Relaxed structures: CaZn2O3

Hydrostatic pressure was applied to CaZn2O3. The atoms and the lattice relaxed at each pressure.

CaZn2O3 (P3m1), relaxed in PBEsol (VASP):
{"group": "P3m1", "cell": {"a": 3.362, "c": 8.276}, "sites": [["Ca", "1a", 0, 0, 0.6678], ["O", "1a", 0, 0, 0.3941], ["O", "1b", "1/3", "2/3", 0.7756], ["O", "1c", "2/3", "1/3", 0.0821], ["Zn", "1b", "1/3", "2/3", 0.0111], ["Zn", "1c", "2/3", "1/3", 0.3193]]}

CaZn2O3 (P3m1), relaxed in LDA (GPAW):
{"group": "P3m1", "cell": {"a": 3.303, "c": 8.164}, "sites": [["Ca", "1a", 0, 0, 0.6665], ["O", "1a", 0, 0, 0.3919], ["O", "1b", "1/3", "2/3", 0.7781], ["O", "1c", "2/3", "1/3", 0.0828], ["Zn", "1b", "1/3", "2/3", 0.012], ["Zn", "1c", "2/3", "1/3", 0.3187]]}

CaZn2O3 (P3m1), at 3 GPa, relaxed in PBEsol (VASP):
{"group": "P3m1", "cell": {"a": 3.332, "c": 8.217}, "sites": [["Ca", "1a", 0, 0, 0.6669], ["O", "1a", 0, 0, 0.3938], ["O", "1b", "1/3", "2/3", 0.7759], ["O", "1c", "2/3", "1/3", 0.0823], ["Zn", "1b", "1/3", "2/3", 0.0115], ["Zn", "1c", "2/3", "1/3", 0.3196]]}

CaZn2O3 (P3m1), at 3 GPa, relaxed in LDA (GPAW):
{"group": "P3m1", "cell": {"a": 3.276, "c": 8.112}, "sites": [["Ca", "1a", 0, 0, 0.6656], ["O", "1a", 0, 0, 0.3917], ["O", "1b", "1/3", "2/3", 0.7783], ["O", "1c", "2/3", "1/3", 0.0829], ["Zn", "1b", "1/3", "2/3", 0.0124], ["Zn", "1c", "2/3", "1/3", 0.3191]]}

CaZn2O3 (P3m1), at 6 GPa, relaxed in PBEsol (VASP):
{"group": "P3m1", "cell": {"a": 3.305, "c": 8.163}, "sites": [["Ca", "1a", 0, 0, 0.6661], ["O", "1a", 0, 0, 0.3936], ["O", "1b", "1/3", "2/3", 0.7761], ["O", "1c", "2/3", "1/3", 0.0824], ["Zn", "1b", "1/3", "2/3", 0.0118], ["Zn", "1c", "2/3", "1/3", 0.32]]}

CaZn2O3 (P3m1), at 6 GPa, relaxed in LDA (GPAW):
{"group": "P3m1", "cell": {"a": 3.252, "c": 8.065}, "sites": [["Ca", "1a", 0, 0, 0.6649], ["O", "1a", 0, 0, 0.3914], ["O", "1b", "1/3", "2/3", 0.7785], ["O", "1c", "2/3", "1/3", 0.083], ["Zn", "1b", "1/3", "2/3", 0.0128], ["Zn", "1c", "2/3", "1/3", 0.3194]]}

CaZn2O3 (P3m1), at 12 GPa, relaxed in PBEsol (VASP):
{"group": "P3m1", "cell": {"a": 3.258, "c": 8.07}, "sites": [["Ca", "1a", 0, 0, 0.6647], ["O", "1a", 0, 0, 0.3931], ["O", "1b", "1/3", "2/3", 0.7765], ["O", "1c", "2/3", "1/3", 0.0826], ["Zn", "1b", "1/3", "2/3", 0.0125], ["Zn", "1c", "2/3", "1/3", 0.3205]]}

CaZn2O3 (P3m1), at 12 GPa, relaxed in LDA (GPAW):
{"group": "P3m1", "cell": {"a": 3.208, "c": 7.982}, "sites": [["Ca", "1a", 0, 0, 0.6635], ["O", "1a", 0, 0, 0.391], ["O", "1b", "1/3", "2/3", 0.779], ["O", "1c", "2/3", "1/3", 0.0833], ["Zn", "1b", "1/3", "2/3", 0.0133], ["Zn", "1c", "2/3", "1/3", 0.3199]]}
